Relaxed structures: Ga2AlB2P5

Films of Ga2AlB2P5 with (010) faces were cut to different thicknesses. Each has the bulk's composition, and bare surfaces. Indices refer to the conventional cell of the ordered crystal (Cm). The in-plane lattice was held at the bulk's, and all atoms relaxed.

Ga2AlB2P5 (Cm), relaxed in HSE06:
{"group": "Cm", "cell": {"a": 11.998, "b": 3.556, "c": 8.815, "beta": 118.93}, "sites": [["Al", "2a", 0.4001, 0, 0.5877], ["B", "2a", 0.203, 0, 0.8156], ["B", "2a", 0.2915, 0.5, 0.1781], ["Ga", "2a", 0.099, 0.5, 0.4112], ["Ga", "2a", 0.498, 0.5, 0.9996], ["P", "2a", 0.021, 0, 0.7511], ["P", "2a", 0.1206, 0.5, 0.1613], ["P", "2a", 0.206, 0, 0.5928], ["P", "2a", 0.2848, 0.5, 0.9478], ["P", "2a", 0.376, 0, 0.3048]]}

Ga2AlB2P5 (Cm), relaxed in PBEsol:
{"group": "Cm", "cell": {"a": 11.959, "b": 3.542, "c": 8.792, "beta": 118.9}, "sites": [["Al", "2a", 0.3999, 0, 0.5869], ["B", "2a", 0.2035, 0, 0.8163], ["B", "2a", 0.2916, 0.5, 0.1776], ["Ga", "2a", 0.0988, 0.5, 0.4114], ["Ga", "2a", 0.4977, 0.5, 0.9999], ["P", "2a", 0.0216, 0, 0.7521], ["P", "2a", 0.1208, 0.5, 0.1618], ["P", "2a", 0.2057, 0, 0.5932], ["P", "2a", 0.2848, 0.5, 0.9476], ["P", "2a", 0.3757, 0, 0.3033]]}

Ga2AlB2P5 (Cm), relaxed in r2SCAN+D4:
{"group": "Cm", "cell": {"a": 11.961, "b": 3.549, "c": 8.791, "beta": 118.94}, "sites": [["Al", "2a", 0.4001, 0, 0.5881], ["B", "2a", 0.2029, 0, 0.815], ["B", "2a", 0.2916, 0.5, 0.1782], ["Ga", "2a", 0.099, 0.5, 0.4107], ["Ga", "2a", 0.4981, 0.5, 0], ["P", "2a", 0.0207, 0, 0.7518], ["P", "2a", 0.12, 0.5, 0.1611], ["P", "2a", 0.2054, 0, 0.5914], ["P", "2a", 0.2854, 0.5, 0.9479], ["P", "2a", 0.3767, 0, 0.3057]]}

The (010) surface of Ga2AlB2P5 (Cm), 3.5 Å film, relaxed in HSE06:
20
Lattice="10.9245 0.0046 0 -2.4344 8.4725 0 0 0 14.7712" pbc="T T F"
P 3.919 6.416 6.133
P 7.534 0.93 6.287
P 8.457 4.689 6.307
P -0.741 8.189 6.344
P 2.437 2.769 6.831
B 5.242 7.58 6.903
Ga -0.773 6.005 7.143
Al 8.874 2.601 7.205
Ga 4.053 4.387 7.224
B 2.839 0.937 7.282
Ga 10.733 0.153 7.547
B 7.084 5.175 7.489
Ga 5.906 1.771 7.629
Al 2.195 6.835 7.566
B 0.997 3.342 7.868
P 6.682 7.008 7.941
P 5.939 3.955 8.427
P 4.212 0.45 8.464
P 0.855 5.164 8.484
P -0.326 2.177 8.638

The (010) surface of Ga2AlB2P5 (Cm), 3.5 Å film, relaxed in PBEsol:
20
Lattice="10.8953 -0.0001 0 -2.4315 8.4496 0 0 0 14.7712" pbc="T T F"
P 3.893 6.389 6.109
P 7.51 0.917 6.257
P 8.459 4.677 6.274
P -0.724 8.172 6.37
P 2.428 2.755 6.865
B 5.207 7.552 6.885
Al 8.835 2.591 7.212
Ga 4.029 4.383 7.236
Ga -0.773 5.991 7.17
B 2.846 0.934 7.319
Ga 10.693 0.158 7.535
B 7.078 5.158 7.452
Ga 5.891 1.766 7.601
Al 2.171 6.815 7.559
B 0.976 3.328 7.886
P 6.66 6.98 7.906
P 5.939 3.947 8.401
P 4.227 0.452 8.497
P 0.847 5.142 8.515
P -0.338 2.164 8.662

The (010) surface of Ga2AlB2P5 (Cm), 3.5 Å film, relaxed in r2SCAN:
20
Lattice="10.925 0.0046 0 -2.4345 8.4776 0 0 0 14.7712" pbc="T T F"
P 3.913 6.412 6.133
P 7.528 0.933 6.281
P 8.474 4.695 6.314
P -0.745 8.195 6.36
P 2.436 2.774 6.842
B 5.236 7.584 6.894
Al 8.877 2.595 7.195
Ga 4.05 4.388 7.22
Ga -0.769 6.015 7.15
B 2.844 0.94 7.286
B 7.089 5.181 7.486
Ga 10.73 0.151 7.551
Ga 5.911 1.778 7.621
Al 2.197 6.832 7.576
B 0.991 3.343 7.877
P 6.681 7.015 7.929
P 5.934 3.958 8.411
P 4.228 0.454 8.457
P 0.848 5.169 8.49
P -0.332 2.171 8.638

The (010) surface of Ga2AlB2P5 (Cm), 3.5 Å film, relaxed in r2SCAN+D4:
20
Lattice="10.889 0.004 0 -2.4269 8.4492 0 0 0 14.7712" pbc="T T F"
P 3.903 6.388 6.123
P 7.505 0.932 6.276
P 8.441 4.678 6.312
P -0.745 8.166 6.346
P 2.425 2.766 6.828
B 5.219 7.559 6.894
Ga -0.767 5.994 7.149
Al 8.85 2.588 7.202
Ga 4.038 4.372 7.219
B 2.834 0.936 7.276
B 7.065 5.162 7.495
Ga 10.696 0.149 7.552
Ga 5.891 1.771 7.622
Al 2.192 6.81 7.57
B 0.988 3.332 7.878
P 6.656 6.993 7.943
P 5.913 3.943 8.425
P 4.21 0.451 8.46
P 0.847 5.155 8.495
P -0.328 2.161 8.648

The (010) surface of Ga2AlB2P5 (Cm), 5.3 Å film, relaxed in HSE06:
30
Lattice="10.9245 0.0046 0 -2.4344 8.4725 0 0 0 16.5423" pbc="T T F"
P 7.387 0.897 6.244
P 3.889 6.525 6.216
P -0.983 8.245 6.213
P 8.179 4.844 6.424
P 2.281 2.803 6.499
Al 8.86 2.633 6.734
Ga -0.745 5.995 6.747
Ga 4.094 4.275 6.761
B 2.761 0.966 6.927
B 5.332 7.598 6.9
P 4.098 0.477 8.271
Ga 6.263 1.53 8.271
P -0.338 2.248 8.271
B 1.37 3.253 8.271
P 5.84 3.841 8.271
B 7.335 5.136 8.271
P 0.9 5.185 8.271
Al 2.655 6.768 8.271
P 6.651 7.058 8.271
Ga -2.282 8.448 8.271
B 2.761 0.966 9.615
B 5.332 7.598 9.642
Al 8.86 2.633 9.808
Ga 4.094 4.275 9.781
Ga -0.745 5.995 9.795
P 2.281 2.803 10.044
P 8.179 4.844 10.118
P 7.387 0.897 10.299
P 3.889 6.525 10.326
P -0.983 8.245 10.33

The (010) surface of Ga2AlB2P5 (Cm), 5.3 Å film, relaxed in PBEsol:
30
Lattice="10.8953 -0.0001 0 -2.4315 8.4496 0 0 0 16.5423" pbc="T T F"
P 7.352 0.88 6.237
P 3.885 6.505 6.204
P -0.979 8.226 6.213
P 8.133 4.846 6.422
P 2.269 2.787 6.501
Al 8.813 2.63 6.752
Ga 4.071 4.263 6.782
Ga -0.754 5.98 6.768
B 2.76 0.962 6.939
B 5.316 7.576 6.913
P 4.099 0.475 8.271
Ga 6.266 1.523 8.271
P -0.332 2.233 8.271
B 1.372 3.237 8.271
P 5.833 3.827 8.271
B 7.321 5.123 8.271
P 0.903 5.162 8.271
Al 2.671 6.741 8.271
P 6.633 7.039 8.271
Ga -2.261 8.412 8.271
B 2.76 0.962 9.603
B 5.316 7.576 9.629
Al 8.813 2.63 9.79
Ga 4.071 4.263 9.76
Ga -0.754 5.98 9.775
P 2.269 2.787 10.041
P 8.133 4.846 10.12
P 7.352 0.88 10.305
P 3.885 6.505 10.338
P -0.979 8.226 10.329

The (010) surface of Ga2AlB2P5 (Cm), 5.3 Å film, relaxed in r2SCAN:
30
Lattice="10.925 0.0046 0 -2.4345 8.4776 0 0 0 16.5423" pbc="T T F"
P 7.385 0.904 6.246
P 3.886 6.519 6.218
P -0.984 8.246 6.219
P 8.186 4.846 6.418
P 2.292 2.807 6.492
Al 8.867 2.634 6.727
Ga -0.751 6.001 6.75
Ga 4.096 4.277 6.764
B 2.765 0.969 6.92
B 5.328 7.605 6.891
P 4.102 0.481 8.271
Ga 6.263 1.54 8.271
P -0.338 2.24 8.271
B 1.37 3.256 8.271
P 5.836 3.841 8.271
B 7.334 5.137 8.271
P 0.891 5.192 8.271
Al 2.648 6.769 8.271
P 6.645 7.069 8.271
Ga -2.286 8.445 8.271
B 2.765 0.969 9.622
B 5.328 7.605 9.651
Al 8.867 2.634 9.816
Ga 4.096 4.277 9.778
Ga -0.751 6.001 9.792
P 2.292 2.807 10.05
P 8.186 4.846 10.125
P 7.385 0.904 10.296
P 3.886 6.519 10.324
P -0.984 8.246 10.323

The (010) surface of Ga2AlB2P5 (Cm), 5.3 Å film, relaxed in r2SCAN+D4:
30
Lattice="10.889 0.004 0 -2.4269 8.4492 0 0 0 16.5423" pbc="T T F"
P 7.359 0.902 6.244
P 3.87 6.496 6.216
P -0.984 8.218 6.218
P 8.154 4.833 6.416
P 2.282 2.799 6.491
Al 8.84 2.626 6.725
Ga -0.746 5.978 6.749
Ga 4.085 4.26 6.763
B 2.758 0.965 6.918
B 5.311 7.579 6.89
P 4.089 0.479 8.271
Ga 6.246 1.532 8.271
P -0.337 2.232 8.271
B 1.367 3.245 8.271
P 5.816 3.827 8.271
B 7.31 5.12 8.271
P 0.888 5.175 8.271
Al 2.642 6.746 8.271
P 6.623 7.045 8.271
Ga -2.276 8.414 8.271
B 2.758 0.965 9.624
B 5.311 7.579 9.652
Al 8.84 2.626 9.817
Ga 4.085 4.26 9.779
Ga -0.746 5.978 9.793
P 2.282 2.799 10.052
P 8.154 4.833 10.126
P 7.359 0.902 10.298
P 3.87 6.496 10.326
P -0.984 8.218 10.324

The (010) surface of Ga2AlB2P5 (Cm), 7.1 Å film, relaxed in HSE06:
40
Lattice="10.9245 0.0046 0 -2.4344 8.4725 0 0 0 18.3135" pbc="T T F"
P 3.899 6.529 6.149
P -0.95 8.246 6.191
P 7.422 0.891 6.259
P 8.13 4.846 6.476
P 2.265 2.808 6.572
Ga 4.036 4.313 6.843
Ga -0.805 6 6.814
Al 8.823 2.657 6.86
B 5.304 7.578 6.937
B 2.742 0.977 6.999
Al 2.551 6.813 8.072
Ga -2.349 8.442 8.124
Ga 6.197 1.569 8.163
P 0.846 5.192 8.233
P 4.054 0.521 8.337
P -0.351 2.254 8.31
B 1.335 3.279 8.295
P 5.756 3.863 8.291
B 7.248 5.155 8.265
P 6.605 7.07 8.304
B 3.003 0.916 10.048
P 2.36 2.831 10.01
P 8.299 4.759 9.977
P 3.894 6.492 10.004
B 5.58 7.517 10.019
P -0.923 8.097 10.022
P 7.526 0.959 10.08
Al 9.23 2.579 10.242
Ga 4.33 4.208 10.19
Ga -0.482 5.803 10.151
B 6.987 5.215 11.315
B 1.059 3.34 11.377
Ga 10.715 0.079 11.471
Ga 5.875 1.766 11.5
Al 2.144 6.891 11.453
P 6.51 7.047 11.741
P 3.885 0.607 11.837
P 5.73 4.012 12.122
P 0.742 5.125 12.055
P -0.346 2.29 12.165

The (010) surface of Ga2AlB2P5 (Cm), 7.1 Å film, relaxed in PBEsol:
40
Lattice="10.8953 -0.0001 0 -2.4315 8.4496 0 0 0 18.3135" pbc="T T F"
P 3.898 6.507 6.134
P -0.954 8.232 6.197
P 7.387 0.873 6.269
P 8.088 4.844 6.487
P 2.255 2.795 6.571
Ga -0.814 5.992 6.839
Al 8.775 2.651 6.896
Ga 4.014 4.302 6.866
B 5.289 7.548 6.95
B 2.741 0.975 7.003
Al 2.556 6.794 8.063
Ga -2.346 8.409 8.131
Ga 6.187 1.559 8.179
P 0.851 5.173 8.229
P 4.047 0.52 8.335
P -0.341 2.242 8.315
B 1.335 3.268 8.293
P 5.746 3.848 8.297
B 7.228 5.141 8.277
P 6.584 7.046 8.311
B 2.996 0.917 10.037
P 2.352 2.821 10.002
P 8.279 4.745 9.978
P 3.891 6.467 9.999
B 5.567 7.492 10.02
P -0.917 8.072 10.017
P 7.514 0.948 10.085
Ga -0.476 5.784 10.134
Ga 4.318 4.184 10.182
Al 9.219 2.569 10.25
B 6.973 5.199 11.311
Ga 10.677 0.077 11.447
B 1.057 3.323 11.364
Al 2.111 6.876 11.417
Ga 5.849 1.767 11.474
P 6.486 7.02 11.742
P 3.856 0.62 11.827
P 0.724 5.098 12.045
P 5.71 4.007 12.116
P -0.334 2.282 12.179

The (010) surface of Ga2AlB2P5 (Cm), 7.1 Å film, relaxed in r2SCAN:
40
Lattice="10.925 0.0046 0 -2.4345 8.4776 0 0 0 18.3135" pbc="T T F"
P 3.899 6.521 6.15
P -0.954 8.251 6.2
P 7.416 0.897 6.264
P 8.139 4.848 6.472
P 2.275 2.813 6.57
Al 8.828 2.656 6.846
Ga 4.04 4.314 6.845
Ga -0.808 6.008 6.813
B 5.304 7.582 6.928
B 2.75 0.98 6.992
Al 2.549 6.813 8.07
Ga -2.351 8.444 8.126
Ga 6.197 1.577 8.165
P 0.838 5.201 8.231
P 4.063 0.521 8.326
P -0.357 2.247 8.306
B 1.328 3.283 8.291
P 5.753 3.864 8.292
B 7.249 5.157 8.263
P 6.606 7.078 8.296
P 2.36 2.837 10.017
P 8.308 4.762 9.988
P 3.889 6.489 10.007
B 5.573 7.525 10.023
P -0.927 8.101 10.022
B 3.003 0.916 10.05
P 7.517 0.965 10.083
Ga -0.483 5.813 10.148
Al 9.228 2.576 10.244
Ga 4.328 4.208 10.188
B 6.995 5.221 11.322
B 1.059 3.341 11.386
Ga 10.72 0.077 11.469
Ga 5.872 1.772 11.5
Al 2.149 6.893 11.467
P 6.52 7.054 11.743
P 3.894 0.607 11.842
P 0.736 5.133 12.05
P 5.726 4.014 12.113
P -0.347 2.28 12.163

The (010) surface of Ga2AlB2P5 (Cm), 7.1 Å film, relaxed in r2SCAN+D4:
40
Lattice="10.889 0.004 0 -2.4269 8.4492 0 0 0 18.3135" pbc="T T F"
P 3.884 6.498 6.149
P -0.953 8.222 6.198
P 7.39 0.895 6.262
P 8.106 4.834 6.472
P 2.264 2.805 6.571
Al 8.8 2.649 6.848
Ga 4.028 4.297 6.848
Ga -0.805 5.987 6.817
B 5.287 7.556 6.929
B 2.741 0.976 6.992
Al 2.542 6.79 8.069
Ga -2.344 8.414 8.125
Ga 6.178 1.57 8.165
P 0.835 5.184 8.235
P 4.05 0.519 8.328
P -0.356 2.24 8.31
B 1.326 3.273 8.293
P 5.733 3.85 8.297
B 7.226 5.139 8.266
P 6.584 7.054 8.298
B 2.995 0.912 10.048
P 2.353 2.828 10.015
P 8.281 4.746 9.986
P 3.875 6.467 10.004
B 5.557 7.499 10.02
P -0.925 8.072 10.016
P 7.493 0.962 10.079
Ga -0.48 5.793 10.148
Al 9.2 2.568 10.245
Ga 4.314 4.192 10.189
B 6.972 5.202 11.322
B 1.056 3.33 11.385
Ga 10.686 0.075 11.465
Ga 5.853 1.764 11.497
Al 2.142 6.871 11.465
P 6.495 7.032 11.743
P 3.875 0.608 11.842
P 5.705 4 12.116
P 0.733 5.117 12.051
P -0.347 2.271 12.165
